Computed properties of Ba3HfTiMnO9 (P3m1)

This crystal was built from Ba3Hf2MnO9 (P-3m1) by replacing 50% of the Hf by Ti in an ordered pattern.

VASP relaxed the cell in PBEsol, with PBE PAW potentials (O, Ti_sv, Mn_pv, Ba_sv_GW, Hf_pv), a 520 eV cutoff, Gaussian smearing of 0.02 eV. That geometry also served for the hybrid HSE06 (VASP) and local-orbital LDA+U (SIESTA; U = 4.5 eV on Mn 3d, U = 3.5 eV on Ti 3d).

Computing times, on virtual CPUs of a shared Intel Xeon server
Method | k-points | One run
PBEsol (VASP) | 5×5×3 | not given
LDA+U (SIESTA) | 5×5×3 | 3.5 min on 4 CPUs
r2SCAN (Quantum ESPRESSO) | 5×5×3 | not given
rMS-RPBEl (VASP) | 5×5×3 | not given
HSE06 (VASP) | 3×3×2 | not given
DD-r2SCANH (VASP) | 3×3×2 | not given
PBEsol+DMFT (w2dynamics) | 8×8×6 | not given
One run is the wall time to compute the 15-atom cell from scratch, at fixed geometry with those k-points, plus any analysis of its bands, orbitals and charges, which differs between methods. One run of DD-r2SCANH (VASP) leaves out the run for its permittivity. DMFT's k-points and times are for primitive cells, which can have fewer atoms, and one run covers its bands and all the iterations of its loop.

The formation energy's elemental references include antiferromagnetic fcc Mn. The spins were started parallel, and another order may lie lower.

data_Ba3HfTiMnO9
_symmetry_space_group_name_H-M 'P3m1'
_symmetry_Int_Tables_number 156
_cell_length_a 5.64
_cell_length_b 5.64
_cell_length_c 6.917
_cell_angle_alpha 90
_cell_angle_beta 90
_cell_angle_gamma 120
loop_
_atom_site_label
_atom_site_fract_x
_atom_site_fract_y
_atom_site_fract_z
O1 0.0083 0.5041 0.9941
O2 0.1639 0.3278 0.6634
O3 0.3193 0.1596 0.3422
Mn1 0 0 0.503
Ba1 0 0 0.9931
Ba2 0.3333 0.6667 0.3402
Ba3 0.6667 0.3333 0.6661
Ti1 0.3333 0.6667 0.8273
Hf1 0.6667 0.3333 0.1709

Property | Method and value
Band gap (eV) | PBEsol gives 1.35, HSE06 gives 3.25, LDA+U gives 1.69
Formation energy (eV/atom) | PBEsol gives −3.044
Spin moment per atom (μB) | PBEsol gives 0.20, HSE06 gives 0.20, LDA+U gives 0.20
Volume per atom (Å³) | PBEsol gives 12.70

In PBEsol the valence edge is mainly Mn d and O p; the conduction edge is mainly Mn d and Ti d. Dynamical mean-field theory (PBEsol+DMFT in w2dynamics; U = 6.8 eV and J = 0.76 eV on Mn d; a static U of 8 eV on O p) describes the paramagnet at 600 K. Such results depend on U and J, and a gap is typically 0.6 eV off. The paramagnet is an insulator, whose states are 56% Mn d just below the gap and 49% just above. It has a gap of about 2.1 eV and unscreened d moments of up to 3.0 μB.

At 0 K, the machine-learned potential PET-OMat-S finds no imaginary vibration in a supercell of 60 atoms.